Computed properties of TiCr2Pt9 (P4/mmm)

The starting structure is a calculated one from the Alexandria database (agm005834152).

How was it computed?
Structure relaxed by r2SCAN in a DFT program. Relaxed separately: the hybrid HSE06 and PBEsol.

Computing times, on virtual CPUs of a shared Intel Xeon server
Method | k-points | One run
r2SCAN | 8×8×3 | 2.2 min on 2 CPUs
PBEsol | 8×8×3 | 2.8 min on 1 CPU
r2SCAN (second run) | 8×8×3 | 96 s on 1 CPU
HSE06 | 8×8×3 | 2.8 min on 16 CPUs
PBEsol+DMFT (w2dynamics) | 10×10×4 | not given
One run is the wall time to compute the 12-atom cell from scratch, at fixed geometry with those k-points, plus any analysis of its bands, orbitals and charges, which differs between methods. DMFT's k-points and times are for primitive cells, which can have fewer atoms, and one run covers its bands and all the iterations of its loop.

r2SCAN tends to overstate a metal's moments. HSE06 tends to make a metal's bands too wide and its moments too large, so a GGA is often nearer to measurement. The density of states is a broadened average over interpolated bands, and can be 20% or more from the value at the Fermi level itself. Bulk TiCr2Pt9 was computed with parallel spins. At its relaxed geometry under PBEsol, the lower of two antiparallel starts ends within 15 meV per magnetic atom, so the true order is left open.

Where are the atoms?
The crystal is tetragonal (P4/mmm). Its primitive cell in POSCAR format:
TiCr2Pt9
1.0
3.9063 0 0
0 3.9063 0
0 0 11.715
Ti Cr Pt
1 2 9
Direct
0 0 0
0 0 0.3385
0 0 0.6615
0.5 0.5 0
0 0.5 0.5
0.5 0 0.5
0.5 0.5 0.3319
0.5 0.5 0.6681
0 0.5 0.1646
0 0.5 0.8354
0.5 0 0.1646
0.5 0 0.8354

What does the calculation predict?
Formation energy (eV/atom): r2SCAN gives −0.546, HSE06 gives −0.599, PBEsol gives −0.456
Spin moment per atom (μB): r2SCAN gives 0.50, HSE06 gives 0.61, PBEsol gives 0.46
Volume per atom (Å³): r2SCAN gives 14.90, HSE06 gives 14.90, PBEsol gives 14.56
Bulk modulus (GPa): r2SCAN gives 245, PBEsol gives 262
Density of states within 0.4 eV of E_F (states/eV per atom): r2SCAN gives 0.85, HSE06 gives 0.58, PBEsol gives 0.87

It has no band gap in r2SCAN, and the states at the Fermi level are mainly Pt d and Cr d. It has none in HSE06 either. Dynamical mean-field theory (PBEsol+DMFT in w2dynamics; U = 4.5 eV and J = 0.7 eV on Cr d; U = 3.7 eV and J = 0.57 eV on Ti d) describes the paramagnet at 600 K. Such results depend on U and J. The paramagnet is a bad metal, in which d electrons of Cr scatter too strongly to form quasiparticles, so it has no mass enhancement. It has unscreened d moments of up to 3.7 μB.

What is known of its stability?
At 0 K, the machine-learned potential MACE-MPA-0 finds no imaginary vibration in a supercell of 48 atoms.